Relaxed structures: Zr2Pt3S2Se8

In Zr2Pt3S2Se8, every Zr atom was replaced by Ti, Sn or Hf. Each began in the structure of Zr2Pt3S2Se8, and the atoms and the lattice relaxed within its symmetry.

Ti2Pt3S2Se8 (P-3m1), held on the lattice of Zr2Pt3S2Se8, relaxed in PBE+D3(BJ) (VASP):
{"group": "P-3m1", "cell": {"a": 3.718, "c": 26.896}, "sites": [["Pt", "1a", 0, 0, 0], ["Pt", "2c", 0, 0, 0.4054], ["S", "2d", "1/3", "2/3", 0.8458], ["Se", "2d", "1/3", "2/3", 0.0489], ["Se", "2d", "1/3", "2/3", 0.2564], ["Se", "2d", "1/3", "2/3", 0.4541], ["Se", "2d", "1/3", "2/3", 0.6438], ["Ti", "2c", 0, 0, 0.1997]]}
